Relaxed structures from a DFT study of Hf on Be's site in BeO (P63mc)

They can include metastable forms and reference structures, such as a clean host or a free molecule. Learned potentials proposed many of the starting structures, and made any amorphous part.

A periodic cell (Be51HfO52, charge -2, atomic moments summing to 1.4 μB), relaxed in r2SCAN:
104
Lattice="6.7271 6.991 0 -2.6908 9.3213 0 4.0363 2.3303 8.741" pbc="T T T"
Be 5.343 6.115 0.01
Be 0.009 6.173 0.011
Be -1.305 8.474 0.004
Be 4.132 8.63 0.027
Be 0.04 10.833 0.013
Be 2.634 10.917 0.004
Be 1.328 13.186 0.023
Be 4.018 13.217 0
Be 5.276 10.956 0.136
Be 1.494 4.083 0.18
O 0.063 3.658 0.29
O 4.077 3.895 1.675
O 0.005 6.216 1.672
O 5.382 6.234 1.662
O 2.721 6.279 1.664
O -1.345 8.554 1.654
O 1.332 8.561 1.652
O 4.025 8.578 1.687
O -0.009 10.884 1.666
O 2.633 10.897 1.679
O 4.027 13.253 1.659
O 1.57 4.011 1.839
O 6.741 8.577 1.804
O 5.201 10.979 1.82
Be 6.731 10.221 1.99
Be 4.044 5.458 2.196
Be -0.004 7.778 2.194
Be 2.699 7.813 2.181
Be 5.391 7.826 2.198
Be -1.364 10.127 2.211
Be 1.324 10.106 2.193
Be 3.979 10.122 2.241
Be 2.71 12.44 2.193
Be 5.355 12.478 2.247
Be 4.032 14.791 2.187
Be 2.755 3.118 2.261
Be 1.385 5.507 2.259
O 4.036 5.433 3.841
O -0.011 7.803 3.834
O 2.684 7.812 3.817
O 1.34 10.1 3.834
O 2.72 12.422 3.83
O 4.03 14.78 3.831
O 2.715 3.087 3.878
O 1.337 5.498 3.866
O 5.368 7.788 3.855
O 8.07 7.771 3.856
O 4.019 10.097 3.88
O 6.729 10.154 3.853
O 5.376 12.474 3.869
Be 2.664 6.265 4.338
Be 4.059 3.842 4.368
Be 1.329 3.93 4.373
Be 5.384 6.244 4.362
Be 1.332 8.553 4.377
Be 4.032 8.557 4.39
Be 6.727 8.604 4.351
Be -0.006 10.856 4.379
Be 2.69 10.859 4.376
Be 5.393 10.9 4.368
Be 4.047 13.229 4.383
Be 6.72 13.241 4.447
Be 5.368 15.551 4.395
O 2.693 6.331 5.897
O 4.098 3.707 5.966
O 5.385 6.255 5.984
O 4.046 8.55 6.035
O 1.325 8.551 6.018
O 6.733 8.581 6.026
O 2.707 10.805 6.002
O 5.377 10.897 6.034
O 8.082 10.886 5.997
O 4.028 13.218 6.006
O 6.62 13.291 6
O 5.331 15.548 6.037
O 6.713 17.792 5.99
Be 3.975 5.475 6.386
Be 9.335 10.025 6.493
Be 2.79 12.338 6.493
Be 2.67 7.785 6.556
Be 5.398 7.79 6.56
Be 8.045 7.753 6.563
Be 1.335 10.078 6.55
Be 4.063 10.079 6.57
Be 6.745 10.159 6.567
Be 5.424 12.466 6.551
Be 6.699 14.737 6.556
Be 3.976 14.756 6.576
Be 8.697 12.217 6.87
O 9.187 9.804 8.084
O 2.93 12.224 8.115
O 8.024 7.696 8.229
O 2.646 7.818 8.202
O 5.454 7.848 8.207
O 4.069 10.039 8.222
O 6.727 10.156 8.216
O 5.391 12.442 8.218
O 6.692 14.795 8.224
O 8.072 17.075 8.206
Hf 3.986 4.192 8.3
O 6.684 5.419 8.253
O 7.951 12.552 8.264
Be 6.762 8.627 8.737
Be 5.393 10.881 8.734

A periodic cell (Be111HfO112, charge +2), relaxed in r2SCAN:
224
Lattice="-1.3454 11.6517 -4.3705 -9.4179 6.991 4.3705 9.4179 -2.3303 8.741" pbc="T T T"
O -1.347 8.552 -2.721
O -2.698 10.875 -2.721
O 0.005 10.875 -2.722
O -4.04 13.2 -2.72
Be -1.347 10.087 -2.167
Be -2.765 12.386 -2.095
O -0.001 3.412 -0.607
O -1.375 5.51 -0.534
O -2.698 7.792 -0.533
O 0 7.792 -0.532
O -4.039 10.103 -0.531
O -1.348 10.109 -0.531
O 1.345 10.104 -0.532
O -5.379 12.425 -0.531
O -2.704 12.421 -0.502
O -6.71 14.742 -0.534
Hf 0.001 1.555 -0.146
Be -1.426 4.029 0.021
Be -2.714 6.259 0.007
Be 0 6.261 0.006
Be -4.036 8.553 0.002
Be -1.347 8.557 0.008
Be 1.349 8.555 0.008
Be -5.378 10.877 0.005
Be -2.694 10.865 0.028
Be 0.001 10.864 0.027
Be -6.72 13.202 0.002
Be -4.046 13.207 0.027
Be -1.346 13.204 0.028
Be -8.046 15.493 0.005
Be -5.373 15.529 0.006
Be -9.334 17.724 0.019
O -6.696 8.552 1.631
O -8.051 10.9 1.631
O -4.03 3.88 1.651
O -1.342 3.889 1.652
O 1.341 3.888 1.652
O -5.376 6.21 1.655
O -2.691 6.221 1.658
O 0.001 6.22 1.656
O 2.692 6.218 1.659
O -4.023 8.549 1.651
O -1.342 8.549 1.656
O 1.345 8.547 1.657
O 4.033 8.545 1.657
O -5.379 10.877 1.659
O -2.692 10.874 1.663
O -0.006 10.873 1.662
O 2.675 10.878 1.651
O -9.419 13.213 1.655
O -6.717 13.215 1.651
O -4.038 13.207 1.663
O -1.347 13.204 1.66
O -8.067 15.532 1.655
O -5.377 15.538 1.653
O -0.001 1.553 1.805
Be -2.7 3.112 2.204
Be 2.7 3.111 2.205
Be -4.027 5.436 2.192
Be 4.03 5.43 2.191
Be -1.347 5.467 2.203
Be 1.348 5.465 2.204
Be -5.338 7.762 2.178
Be -2.679 7.776 2.193
Be 0 7.778 2.194
Be 2.682 7.77 2.193
Be -6.711 10.108 2.168
Be -4.03 10.1 2.193
Be -1.348 10.098 2.2
Be 1.332 10.098 2.193
Be 3.993 10.094 2.178
Be -5.379 12.434 2.192
Be -2.692 12.427 2.196
Be -0.002 12.426 2.196
Be -8.057 12.471 2.178
Be -9.415 14.768 2.191
Be -6.716 14.765 2.191
Be -4.04 14.758 2.193
Be -8.049 17.073 2.2
Be 1.419 0.733 2.276
Be 0 3.191 2.278
O 4.037 0.779 3.84
O -2.681 3.102 3.842
O 2.682 3.099 3.844
O 5.377 3.107 3.84
O -6.68 5.376 3.835
O -4.015 5.427 3.84
O -1.339 5.436 3.845
O 1.341 5.434 3.846
O 4.02 5.417 3.841
O -7.81 7.615 3.762
O 5.336 7.707 3.835
O -5.306 7.758 3.836
O -2.667 7.766 3.844
O 0 7.763 3.845
O 2.672 7.757 3.844
O 6.465 9.947 3.763
O -6.752 10.085 3.842
O -4.037 10.098 3.843
O -1.352 10.096 3.846
O 1.322 10.094 3.843
O 3.962 10.089 3.836
O -5.384 12.428 3.842
O -2.692 12.427 3.843
O -0.002 12.427 3.843
O -8.044 12.5 3.837
O -6.717 14.78 3.841
O -4.04 14.758 3.84
O 1.357 0.769 3.868
O 0 3.121 3.873
Be 4.032 -0.774 4.375
Be 2.701 1.554 4.397
Be 5.378 1.559 4.372
Be -1.352 3.893 4.4
Be 1.353 3.892 4.4
Be 4.03 3.874 4.378
Be -5.342 6.192 4.374
Be -2.679 6.215 4.379
Be 0.001 6.217 4.384
Be 2.683 6.206 4.379
Be 5.355 6.171 4.375
Be 6.644 8.403 4.39
Be -6.562 8.542 4.39
Be -3.986 8.546 4.378
Be -1.334 8.545 4.38
Be 1.333 8.542 4.378
Be 3.998 8.523 4.373
Be -5.36 10.886 4.378
Be -2.689 10.876 4.377
Be -0.013 10.873 4.376
Be 2.64 10.873 4.377
Be 5.218 10.874 4.391
Be -7.992 11.02 4.392
Be -6.702 13.249 4.379
Be -4.034 13.2 4.371
Be -1.346 13.196 4.371
Be 1.342 13.199 4.37
Be -5.379 15.545 4.372
Be -2.694 15.511 4.351
O 6.696 -0.768 6.003
O 2.69 1.554 6.033
O 5.378 1.557 6.028
O -1.347 3.888 6.041
O 1.347 3.887 6.041
O 4.033 3.88 6.026
O 6.717 3.897 6.019
O -5.376 6.213 6.022
O -2.685 6.215 6.033
O 0 6.214 6.043
O 2.687 6.21 6.033
O 5.374 6.212 6.024
O -6.725 8.538 6.02
O -4.03 8.545 6.026
O -1.34 8.545 6.035
O 1.341 8.543 6.033
O 4.031 8.542 6.021
O -5.389 10.867 6.022
O -2.695 10.873 6.026
O -0.004 10.875 6.026
O 2.686 10.87 6.025
O -4.044 13.19 6.021
O -1.346 13.2 6.028
O 1.352 13.191 6.02
O -2.7 15.504 6.002
Be 6.71 0.788 6.539
Be 8.056 3.15 6.548
Be -4.064 14.724 6.548
Be -1.346 14.737 6.538
Be 4.029 0.777 6.561
Be 0 3.103 6.561
Be 2.695 3.104 6.564
Be 5.377 3.113 6.558
Be -4.029 5.434 6.557
Be -1.346 5.439 6.561
Be 1.346 5.437 6.561
Be 4.033 5.429 6.558
Be 6.719 5.445 6.559
Be -5.353 7.758 6.57
Be -2.685 7.77 6.556
Be -0.001 7.771 6.557
Be 2.684 7.765 6.554
Be 5.357 7.751 6.569
Be -4.033 10.097 6.562
Be -1.347 10.102 6.556
Be 1.336 10.1 6.558
Be 4.009 10.085 6.57
Be -2.695 12.42 6.556
Be 0.002 12.42 6.556
Be 2.693 12.418 6.559
O 4.036 0.775 8.212
O 6.749 0.765 8.212
O 0 3.101 8.207
O 2.694 3.104 8.21
O 5.382 3.109 8.212
O -4.038 5.443 8.206
O -1.338 5.443 8.242
O 1.338 5.442 8.242
O 4.039 5.435 8.207
O -2.695 7.773 8.205
O 0 7.761 8.241
O 2.696 7.771 8.204
O -1.347 10.104 8.207
O 1.345 10.102 8.207
O -2.693 12.428 8.21
O 0.001 12.428 8.211
O -1.345 14.784 8.211
Be 5.359 1.567 8.747
Be 1.348 3.858 8.721
Be 4.035 3.883 8.741
Be -2.713 6.228 8.722
Be 0 6.216 8.693
Be 2.714 6.224 8.721
Be -1.365 8.561 8.72
Be 1.365 8.56 8.72
Be -2.697 10.875 8.739
Be -0.002 10.875 8.739
Be -1.347 13.179 8.745
O 1.355 3.852 10.372
O -1.368 8.57 10.372
O 0 6.215 10.597
Be -1.463 5.37 10.815
Be 1.463 5.369 10.815
Be -0.001 7.905 10.815
Be 2.718 3.072 10.918

A periodic cell (Be111HfO112, atomic moments summing to 1.5 μB), relaxed in r2SCAN:
224
Lattice="-1.3454 11.6517 -4.3705 -9.4179 6.991 4.3705 9.4179 -2.3303 8.741" pbc="T T T"
O -1.348 8.547 -2.724
O -2.704 10.864 -2.72
O 0.01 10.864 -2.721
O -4.051 13.2 -2.72
Be -1.347 10.101 -2.188
Be -2.702 12.422 -2.148
O 0 3.548 -0.626
O -1.393 5.539 -0.536
O -2.704 7.798 -0.537
O 0 7.798 -0.536
O -4.045 10.101 -0.534
O -1.349 10.108 -0.536
O 1.349 10.103 -0.535
O -5.383 12.42 -0.533
O -2.711 12.416 -0.502
O -6.706 14.732 -0.538
Hf 0.003 1.548 -0.299
Be -1.382 4.02 0.01
Be -2.716 6.261 0.004
Be 0 6.257 -0.005
Be -4.041 8.556 -0.002
Be -1.349 8.561 -0.002
Be 1.351 8.557 0
Be -5.384 10.874 0.004
Be -2.697 10.873 0.011
Be 0.001 10.873 0.009
Be -6.719 13.195 -0.002
Be -4.04 13.201 0.01
Be -8.045 15.489 0.003
Be -5.369 15.524 -0.003
Be -9.32 17.766 0.008
O -4.034 3.881 1.648
O 0.001 6.221 1.649
O -4.021 8.549 1.646
O -1.341 8.548 1.65
O -6.687 8.553 1.617
O -8.045 10.905 1.618
O 2.672 10.878 1.646
O -6.715 13.216 1.646
O -5.376 15.538 1.646
O -1.347 3.899 1.653
O 1.348 3.897 1.653
O -5.376 6.21 1.652
O -2.695 6.225 1.656
O 2.696 6.221 1.658
O 1.345 8.547 1.652
O 4.033 8.545 1.653
O -5.38 10.876 1.657
O -2.692 10.873 1.658
O -0.008 10.872 1.657
O -9.419 13.212 1.652
O -4.038 13.206 1.658
O -1.347 13.204 1.652
O -8.065 15.527 1.655
O -0.002 1.553 1.853
Be 1.353 0.77 2.222
Be -2.687 3.105 2.184
Be 0 3.116 2.224
Be 2.687 3.101 2.185
Be -4.028 5.434 2.186
Be 1.346 5.448 2.193
Be 4.031 5.426 2.186
Be -1.345 5.45 2.192
Be -5.347 7.766 2.182
Be -2.681 7.775 2.188
Be 0.001 7.772 2.185
Be 2.686 7.769 2.189
Be -6.732 10.095 2.179
Be -4.035 10.1 2.187
Be -1.349 10.098 2.19
Be 1.332 10.099 2.187
Be 4.002 10.099 2.183
Be -5.38 12.429 2.187
Be -2.69 12.429 2.184
Be -0.004 12.428 2.185
Be -8.057 12.459 2.182
Be -9.417 14.768 2.185
Be -6.716 14.765 2.187
Be -4.037 14.758 2.185
Be -8.062 17.083 2.19
O -7.694 7.548 3.741
O 6.347 9.877 3.742
O 4.043 0.777 3.838
O -2.681 3.1 3.836
O 2.683 3.096 3.837
O 5.379 3.103 3.836
O -6.664 5.345 3.833
O -4.01 5.423 3.834
O -1.34 5.439 3.839
O 1.341 5.437 3.841
O 4.017 5.405 3.836
O 5.319 7.675 3.833
O -5.272 7.759 3.834
O -2.658 7.769 3.839
O 0.001 7.765 3.837
O 2.668 7.755 3.838
O -6.746 10.087 3.84
O -4.033 10.101 3.839
O -1.353 10.098 3.84
O 1.312 10.096 3.837
O 3.926 10.091 3.833
O -5.379 12.428 3.838
O -2.69 12.429 3.837
O -0.003 12.429 3.836
O -8.025 12.529 3.835
O -6.71 14.787 3.837
O -4.04 14.756 3.831
O 1.363 0.765 3.868
O 0 3.127 3.871
Be 4.035 -0.774 4.369
Be 2.695 1.547 4.381
Be -0.001 1.552 4.366
Be 5.383 1.553 4.372
Be -1.345 3.888 4.382
Be 1.346 3.886 4.383
Be 4.026 3.866 4.371
Be -5.346 6.193 4.363
Be -2.677 6.214 4.371
Be 0.001 6.213 4.375
Be 2.683 6.204 4.372
Be 5.354 6.167 4.372
Be 6.629 8.444 4.379
Be -6.593 8.508 4.379
Be -3.984 8.546 4.375
Be -1.331 8.546 4.374
Be 1.334 8.542 4.372
Be 4.002 8.525 4.363
Be 5.247 10.839 4.379
Be -5.379 10.875 4.371
Be -2.692 10.879 4.371
Be -0.016 10.877 4.371
Be 2.638 10.875 4.374
Be -8.036 11.009 4.381
Be -6.699 13.249 4.376
Be -4.034 13.2 4.367
Be -1.346 13.204 4.37
Be 1.344 13.203 4.367
Be -5.374 15.548 4.37
Be -2.692 15.521 4.353
O 6.688 -0.767 5.989
O 2.691 1.553 6.028
O 5.379 1.555 6.026
O -1.348 3.888 6.03
O 1.348 3.886 6.031
O 4.032 3.877 6.021
O 6.715 3.897 6.014
O -5.375 6.212 6.016
O -2.685 6.215 6.023
O 0.001 6.214 6.027
O 2.688 6.209 6.024
O 5.372 6.206 6.022
O -6.714 8.537 6.022
O -4.024 8.546 6.025
O -1.338 8.545 6.026
O 1.341 8.543 6.024
O 4.03 8.541 6.015
O -5.386 10.867 6.018
O -2.693 10.873 6.021
O -0.006 10.874 6.021
O 2.681 10.869 6.023
O -4.044 13.187 6.015
O -1.346 13.2 6.025
O 1.352 13.188 6.015
O -2.704 15.496 5.988
Be 6.731 0.775 6.55
Be 0 3.103 6.55
Be 2.688 7.765 6.55
Be -1.346 14.761 6.548
Be 4.034 0.777 6.556
Be 2.692 3.103 6.556
Be 5.378 3.109 6.555
Be 8.056 3.139 6.553
Be -4.031 5.437 6.551
Be -1.342 5.439 6.563
Be 1.343 5.437 6.563
Be 4.033 5.429 6.555
Be 6.719 5.446 6.554
Be -5.368 7.763 6.561
Be -2.685 7.769 6.554
Be 0.001 7.765 6.562
Be 5.369 7.761 6.56
Be -4.036 10.096 6.556
Be -1.347 10.1 6.553
Be 1.338 10.098 6.555
Be 4.025 10.09 6.561
Be -2.693 12.424 6.553
Be 0 12.424 6.554
Be 2.695 12.417 6.554
Be -4.055 14.729 6.552
O 4.033 0.778 8.207
O 6.745 0.767 8.211
O 0 3.101 8.195
O 2.694 3.103 8.202
O 5.378 3.111 8.208
O -4.036 5.442 8.198
O -1.343 5.439 8.218
O 1.344 5.437 8.218
O 4.038 5.433 8.2
O -2.692 7.772 8.196
O 0 7.765 8.218
O 2.694 7.769 8.194
O -1.347 10.102 8.2
O 1.343 10.101 8.201
O -2.693 12.422 8.205
O 0 12.423 8.207
O -1.346 14.777 8.209
Be 5.378 1.556 8.741
Be 1.346 3.868 8.725
Be 4.033 3.882 8.74
Be -2.701 6.223 8.725
Be 2.703 6.219 8.725
Be -1.355 8.553 8.726
Be 1.356 8.552 8.725
Be -2.694 10.873 8.737
Be -0.003 10.873 8.739
Be -1.347 13.199 8.739
Be 0.001 6.214 8.762
O 1.358 3.844 10.359
O 0.001 6.213 10.443
O -1.372 8.576 10.36
Be 2.709 3.077 10.922
Be -1.456 5.373 10.88
Be 1.456 5.372 10.879
Be 0 7.896 10.883

A periodic cell (Be111HfO112, charge -2), relaxed in r2SCAN:
224
Lattice="-1.3454 11.6517 -4.3705 -9.4179 6.991 4.3705 9.4179 -2.3303 8.741" pbc="T T T"
O -1.34 8.547 -2.722
O -2.693 10.854 -2.703
O 0.009 10.869 -2.724
O -4.055 13.195 -2.683
Be -1.341 10.102 -2.187
Be -2.676 12.441 -2.164
Hf -0.037 1.776 -0.466
O -1.387 5.5 -0.531
O -2.694 7.795 -0.538
O 0.005 7.778 -0.527
O -4.042 10.101 -0.528
O -1.343 10.104 -0.532
O 1.345 10.1 -0.536
O -5.394 12.411 -0.523
O -2.709 12.422 -0.505
O -6.724 14.739 -0.528
Be -0.001 6.206 0.006
Be -2.711 6.254 -0.003
Be -4.033 8.556 -0.002
Be -1.341 8.552 -0.004
Be 1.351 8.553 -0.001
Be -5.396 10.864 0.025
Be -2.694 10.881 0.005
Be 0.002 10.883 0.003
Be -6.727 13.196 0.004
Be -4.048 13.191 0.023
Be -8.058 15.504 0.007
Be -5.386 15.527 0.02
Be -9.362 17.794 -0.006
Be 1.432 4.021 0.124
Be -1.455 4.048 0.193
O -0.017 3.558 0.312
O -8.023 10.945 1.524
O -5.375 6.21 1.649
O -6.664 8.539 1.587
O -4.022 8.558 1.647
O -1.337 8.55 1.648
O 1.349 8.551 1.649
O 2.68 10.877 1.643
O -9.409 13.228 1.646
O -1.357 13.203 1.643
O -4.087 3.883 1.664
O 0.004 6.213 1.669
O -2.713 6.261 1.661
O 2.721 6.257 1.658
O 4.048 8.557 1.654
O -5.394 10.866 1.669
O -2.692 10.871 1.654
O -0.006 10.872 1.652
O -6.718 13.221 1.651
O -4.045 13.195 1.667
O -8.067 15.533 1.659
O -5.384 15.542 1.662
O 0.005 1.556 1.811
O -1.545 3.995 1.85
O 1.546 3.982 1.813
Be 0.004 3.199 1.997
Be 1.34 0.796 2.204
Be 2.761 3.109 2.241
Be -4.037 5.434 2.185
Be 4.049 5.433 2.187
Be 1.392 5.48 2.245
Be -5.354 7.769 2.172
Be -2.69 7.79 2.186
Be 0.008 7.77 2.183
Be 2.708 7.791 2.185
Be -6.856 10.064 2.229
Be -4.054 10.107 2.186
Be -1.346 10.101 2.181
Be 1.347 10.109 2.178
Be 4.043 10.135 2.176
Be -8.069 12.429 2.168
Be -5.393 12.41 2.192
Be -2.692 12.428 2.179
Be -0.01 12.434 2.173
Be -9.415 14.759 2.189
Be -6.721 14.762 2.193
Be -4.037 14.754 2.185
Be -8.069 17.091 2.186
Be -2.76 3.109 2.252
Be -1.383 5.493 2.261
O -7.799 7.579 3.711
O 4.04 0.765 3.827
O 5.402 3.11 3.83
O -6.678 5.367 3.833
O -4.019 5.428 3.84
O 4.027 5.41 3.835
O 5.33 7.673 3.835
O -5.305 7.76 3.829
O -2.672 7.779 3.836
O 0.004 7.779 3.834
O 2.683 7.771 3.834
O 6.401 9.839 3.78
O -4.023 10.099 3.836
O -1.345 10.098 3.829
O 1.324 10.101 3.829
O 3.955 10.095 3.836
O -5.376 12.424 3.847
O -2.687 12.425 3.833
O -0.004 12.424 3.829
O -8.032 12.488 3.83
O -6.714 14.78 3.841
O -4.039 14.753 3.831
O 1.362 0.768 3.857
O -2.722 3.085 3.892
O 0.001 3.14 3.854
O 2.726 3.082 3.879
O -1.345 5.48 3.89
O 1.353 5.471 3.878
O -6.712 10.094 3.892
Be 0.001 1.583 4.332
Be 4.042 -0.77 4.372
Be 2.705 1.539 4.392
Be 5.391 1.552 4.426
Be -1.337 3.883 4.356
Be 1.345 3.877 4.35
Be 4.053 3.864 4.391
Be -5.359 6.2 4.366
Be -2.69 6.227 4.388
Be 0.007 6.228 4.392
Be 2.702 6.217 4.376
Be 5.365 6.17 4.371
Be 6.663 8.442 4.392
Be -6.641 8.515 4.378
Be -4.004 8.549 4.377
Be -1.336 8.548 4.371
Be 4.026 8.533 4.36
Be 1.345 8.55 4.363
Be 5.287 10.821 4.414
Be -5.36 10.868 4.391
Be -2.685 10.875 4.365
Be -0.007 10.877 4.361
Be 2.661 10.877 4.367
Be -6.702 13.239 4.375
Be -4.032 13.203 4.366
Be -1.343 13.203 4.36
Be 1.351 13.194 4.356
Be -2.686 15.528 4.36
Be -5.368 15.552 4.375
O 2.665 1.544 6.03
O 5.276 1.618 5.989
O -1.353 3.88 6.019
O 1.353 3.877 6.01
O 4.034 3.905 6.028
O 6.729 3.899 6.014
O -5.378 6.211 6.017
O -2.697 6.219 6.023
O 0.007 6.213 6.025
O 2.708 6.22 6.01
O 5.386 6.209 6.023
O -6.708 8.54 6.025
O -4.024 8.546 6.02
O -1.337 8.544 6.014
O 1.35 8.544 6.008
O 4.041 8.541 6.014
O -5.322 10.874 6.034
O -2.674 10.873 6.009
O 0.002 10.872 6.005
O 2.686 10.866 6.022
O -4.029 13.189 6.012
O -1.342 13.187 6.012
O 1.344 13.175 6.012
O -2.692 15.474 5.988
Be 4.068 0.801 6.539
Be 0.002 3.105 6.532
Be 2.701 3.098 6.539
Be 5.388 3.07 6.541
Be 8.071 3.1 6.54
Be -1.35 5.43 6.544
Be 1.366 5.423 6.526
Be 2.7 7.764 6.538
Be -1.337 10.1 6.542
Be 1.344 10.1 6.539
Be -0.001 12.421 6.547
Be -1.339 14.75 6.53
Be -4.035 5.442 6.562
Be 4.047 5.431 6.553
Be 6.729 5.434 6.55
Be -5.371 7.765 6.565
Be -2.689 7.77 6.561
Be 0.006 7.76 6.551
Be 5.38 7.763 6.563
Be -4.006 10.095 6.567
Be 4.03 10.084 6.57
Be -2.685 12.422 6.552
Be 2.678 12.416 6.557
Be -4.03 14.744 6.553
Be 7.433 0.503 6.829
O 1.391 5.406 8.148
O 4.03 0.768 8.206
O 0.007 3.097 8.185
O 2.711 3.089 8.191
O 5.388 3.107 8.215
O -4.038 5.441 8.199
O -1.357 5.422 8.169
O 4.06 5.431 8.195
O 0.012 7.749 8.177
O -2.688 7.774 8.184
O 2.705 7.762 8.169
O -1.334 10.115 8.171
O 1.344 10.115 8.171
O -2.686 12.42 8.203
O 0.003 12.424 8.2
O -1.339 14.748 8.198
O 6.746 0.766 8.32
Be 5.374 1.541 8.727
Be 1.364 3.856 8.707
Be 4.046 3.874 8.73
Be -2.692 6.239 8.736
Be 0.024 6.15 8.673
Be 2.715 6.213 8.699
Be -1.352 8.555 8.709
Be 1.36 8.556 8.681
Be -2.682 10.865 8.741
Be 0.001 10.871 8.735
Be -1.341 13.195 8.735
O 0.091 5.979 10.236
O 1.388 3.799 10.342
O -2.708 6.209 10.343
O -1.305 8.63 10.278
Be 1.466 5.378 10.809
Be 0.086 7.711 10.773
Be 2.711 3.069 10.916
Be -1.412 5.444 10.887
